Relaxed structures: Mg4Hf4Cu3AgZn4

In Mg4Hf4Cu3AgZn4, every Zn atom was replaced by Cd, In or Au. Each began in the structure of Mg4Hf4Cu3AgZn4, and the atoms and the lattice relaxed within its symmetry.

Mg4Hf4Cu3AgCd4 (P-43m), relaxed in PBEsol (VASP):
{"group": "P-43m", "cell": {"a": 6.612}, "sites": [["Ag", "1b", 0.5, 0.5, 0.5], ["Cd", "1a", 0, 0, 0], ["Cd", "3c", 0, 0.5, 0.5], ["Cu", "3d", 0, 0, 0.5], ["Hf", "4e", 0.2451, 0.2451, 0.7549], ["Mg", "4e", 0.2483, 0.2483, 0.2483]]}

Mg4Hf4Cu3AgIn4 (P-43m), relaxed in PBEsol (VASP):
{"group": "P-43m", "cell": {"a": 6.682}, "sites": [["Ag", "1b", 0.5, 0.5, 0.5], ["Cu", "3d", 0, 0, 0.5], ["Hf", "4e", 0.2456, 0.2456, 0.7544], ["In", "1a", 0, 0, 0], ["In", "3c", 0, 0.5, 0.5], ["Mg", "4e", 0.2484, 0.2484, 0.2484]]}

Mg4Hf4Cu3AgAu4 (P-43m), relaxed in PBEsol (VASP):
{"group": "P-43m", "cell": {"a": 6.489}, "sites": [["Ag", "1b", 0.5, 0.5, 0.5], ["Au", "1a", 0, 0, 0], ["Au", "3c", 0, 0.5, 0.5], ["Cu", "3d", 0, 0, 0.5], ["Hf", "4e", 0.2451, 0.2451, 0.7549], ["Mg", "4e", 0.2485, 0.2485, 0.2485]]}

Mg4Hf4Cu3AgAu4 (P-43m), held on the lattice of Mg4Hf4Cu3AgZn4, relaxed in r2SCAN (VASP):
{"group": "P-43m", "cell": {"a": 6.435}, "sites": [["Ag", "1b", 0.5, 0.5, 0.5], ["Au", "1a", 0, 0, 0], ["Au", "3c", 0, 0.5, 0.5], ["Cu", "3d", 0, 0, 0.5], ["Hf", "4e", 0.245, 0.245, 0.755], ["Mg", "4e", 0.2484, 0.2484, 0.2484]]}

Mg4Hf4Cu3AgAu4 (P-43m), held on the lattice of Mg4Hf4Cu3AgZn4, relaxed in PBEsol (VASP):
{"group": "P-43m", "cell": {"a": 6.406}, "sites": [["Ag", "1b", 0.5, 0.5, 0.5], ["Au", "1a", 0, 0, 0], ["Au", "3c", 0, 0.5, 0.5], ["Cu", "3d", 0, 0, 0.5], ["Hf", "4e", 0.2453, 0.2453, 0.7547], ["Mg", "4e", 0.2484, 0.2484, 0.2484]]}
